Relaxed structures: Mo3Ir

In Mo3Ir, one Ir atom in 8 was replaced by Sr or Er. All runs used one cell of 32 atoms, in which the atoms and the lattice relaxed.

Mo3Ir (Pm-3n), relaxed in BEEF-vdW (VASP):
{"group": "Pm-3n", "cell": {"a": 4.999}, "sites": [["Ir", "2a", 0, 0, 0], ["Mo", "6d", 0, 0.25, 0.5]]}

Sr substituting for Ir in Mo3Ir (Pm-3n), 1 in 8, relaxed in r2SCAN (VASP):
{"group": "Im-3", "cell": {"a": 10.038}, "sites": [["Ir", "6b", 0, 0, 0.5], ["Ir", "8c", 0.25, 0.25, 0.25], ["Mo", "24g", 0, 0.1286, 0.2639], ["Mo", "24g", 0, 0.3744, 0.25], ["Sr", "2a", 0, 0, 0]]}

Sr substituting for Ir in Mo3Ir (Pm-3n), 1 in 8, relaxed in PBEsol (VASP):
{"group": "Im-3", "cell": {"a": 9.967}, "sites": [["Ir", "6b", 0, 0, 0.5], ["Ir", "8c", 0.25, 0.25, 0.25], ["Mo", "24g", 0, 0.1271, 0.263], ["Mo", "24g", 0, 0.3747, 0.2509], ["Sr", "2a", 0, 0, 0]]}

Sr substituting for Ir in Mo3Ir (Pm-3n), 1 in 8, relaxed in BEEF-vdW (VASP):
{"group": "Im-3", "cell": {"a": 10.091}, "sites": [["Ir", "6b", 0, 0, 0.5], ["Ir", "8c", 0.25, 0.25, 0.25], ["Mo", "24g", 0, 0.1282, 0.2641], ["Mo", "24g", 0, 0.3744, 0.25], ["Sr", "2a", 0, 0, 0]]}
